Trigonal W5Mo3 from first principles

The starting structure is that of W (Pm-3n), with 3/8 of the W replaced by Mo in one ordered arrangement.

Structure relaxed by PBEsol in a DFT program. Relaxed separately: the machine-learned potential PET-OMat-S and r2SCAN.

Computing times, on virtual CPUs of a shared Intel Xeon (Granite Rapids) server
Method | k-points | One run
PBEsol | 7×7×7 | 1.8 min on 1 CPU
r2SCAN | 7×7×7 | 50 s on 1 CPU
PET-OMat-S | n/a | under 1 s on 1 CPU
One run is the wall time to compute the 8-atom cell from scratch, at fixed geometry with those k-points, plus any analysis of its bands, orbitals and charges, which differs between methods.

The resistivity is only the part that phonons cause in a perfect, ordered crystal, by the Boltzmann equation with harmonic phonons and no thermal expansion. In tests, half of 39 compounds measured 1.2 to 2 times PBEsol's, in part from their defects. A third measured more, carbides often several times as much, and a few somewhat less. Spin-orbit coupling is left out, and can matter with W: in tests with Ta, W, Re, Ir and Pt, leaving it out put the resistivity 4 to 36% low. The mean over directions is the inverse of the mean conductivity, and is near a polycrystal's value.

Formation energy (eV/atom): PBEsol gives 0.087, PET-OMat-S gives 0.096, r2SCAN gives 0.101
Volume per atom (Å³): PBEsol gives 15.81, PET-OMat-S gives 16.28, r2SCAN gives 16.05
Resistivity from phonons at 300 K (mean over directions), in μΩ cm: PBEsol gives 16.7
Bulk modulus (GPa): PBEsol gives 300, PET-OMat-S gives 261, r2SCAN gives 297

It has no band gap in PBEsol, and the states at the Fermi level are mainly W d and Mo d.

At 0 K, PBEsol finds no imaginary vibration in a supercell of 64 atoms. In PBEsol it is unstable against its elements.

Trigonal, R32 (No. 155, hexagonal axes), with a = 7.100 Å, c = 8.692 Å
Mo 9e (0, 0.2509, 1/2)
W 9d (0, 0.7509, 0), 6c (0, 0, 0.251)